Relaxed structures: Ti3C2Ge

The amount of B in Ti3C2Ge was varied, by putting it in place of one C atom in cells of 36 and 12 atoms. In each cell the atoms and the lattice relaxed.

Ti3C2Ge (P63/mmc), relaxed in LDA (GPAW):
{"group": "P6_3/mmc", "cell": {"a": 3.043, "c": 17.554}, "sites": [["C", "4f", "1/3", "2/3", 0.5718], ["Ge", "2b", 0, 0, 0.25], ["Ti", "2a", 0, 0, 0], ["Ti", "4f", "1/3", "2/3", 0.1331]]}

B substituting for C in Ti3C2Ge (P63/mmc), 25% B, relaxed in LDA (GPAW):
12
Lattice="2.6548 0 -1.5327 -2.6548 0 -1.5327 0 17.6537 0" pbc="T T T"
C 0.885 1.241 -1.533
Ti -0.885 2.312 -1.533
Ti -0.885 6.396 -1.533
B 0.885 7.561 -1.533
C -0.885 10.157 -1.533
Ti 0.885 11.228 -1.533
Ti 0.885 15.31 -1.533
C -0.885 16.379 -1.533
Ge 0 4.354 0
Ti 0 8.903 0
Ge 0 13.271 0
Ti 0 17.637 0

B substituting for C in Ti3C2Ge (P63/mmc), 25% B, relaxed in PBE (CP2K):
12
Lattice="2.7066 0 -1.5626 -2.7066 0 -1.5626 0 18.0141 0" pbc="T T T"
C 0.902 1.262 -1.563
Ti -0.902 2.341 -1.563
Ti -0.902 6.553 -1.563
B 0.902 7.723 -1.563
C -0.902 10.365 -1.563
Ti 0.902 11.44 -1.563
Ti 0.902 15.638 -1.563
C -0.902 16.714 -1.563
Ge 0 4.441 0
Ti 0 9.078 0
Ge 0 13.542 0
Ti 0 17.995 0
